Relaxed structures: Ag2Ni3Sn2

Films of Ag2Ni3Sn2 with (001) faces were cut to different thicknesses. Each has the bulk's composition, and bare surfaces. Indices refer to the conventional cell of the ordered crystal (C2/m). The in-plane lattice was held at the bulk's, and all atoms relaxed.

The (001) surface of Ag2Ni3Sn2 (C2/m), 5.0 Å film, relaxed in PBEsol (VASP):
7
Lattice="6.1944 -0.0006 0 -1.2854 3.7785 0 0 0 16.4362" pbc="T T F"
Ni 3.478 1.183 6.637
Sn 1.439 2.598 6.661
Ag 4.295 3.569 7.279
Ni 1.717 0.584 8.218
Ag 4.047 1.377 9.157
Sn 0.708 2.349 9.776
Ni 4.865 3.763 9.799

The (001) surface of Ag2Ni3Sn2 (C2/m), 10.0 Å film, relaxed in PBEsol (VASP):
14
Lattice="6.1944 -0.0006 0 -1.2854 3.7785 0 0 0 21.419" pbc="T T F"
Sn 1.339 2.563 6.602
Ni 3.414 1.162 6.667
Ag 4.166 3.525 7.394
Ni 1.592 0.542 8.114
Ag 3.912 1.331 9.2
Sn 0.806 2.382 9.744
Ni 4.861 3.761 9.94
Ni 5.198 1.768 11.479
Sn 3.058 3.148 11.675
Ag 1.237 0.421 12.219
Ni 3.558 1.21 13.305
Ag -0.302 2.005 14.025
Ni 1.735 0.59 14.752
Sn 2.525 2.967 14.817

The (001) surface of Ag2Ni3Sn2 (C2/m), 14.9 Å film, relaxed in PBEsol (VASP):
21
Lattice="6.1944 -0.0006 0 -1.2854 3.7785 0 0 0 26.4018" pbc="T T F"
Sn 1.325 2.559 6.607
Ni 3.394 1.155 6.667
Ag 4.14 3.516 7.398
Ni 1.561 0.531 8.113
Ag 3.879 1.319 9.199
Sn 0.73 2.356 9.727
Ni 4.812 3.745 9.955
Ni 5.142 1.749 11.494
Sn 2.966 3.117 11.624
Ag 1.103 0.375 12.312
Ni 3.433 1.168 13.201
Ag -0.431 1.961 14.089
Sn 2.615 2.997 14.777
Ni 1.725 0.587 14.908
Ni 0.769 2.369 16.446
Sn 4.851 3.758 16.675
Ag 2.988 1.016 17.203
Ni 5.305 1.805 18.288
Ag 1.441 2.598 19.003
Ni 3.472 1.181 19.735
Sn 4.256 3.556 19.795
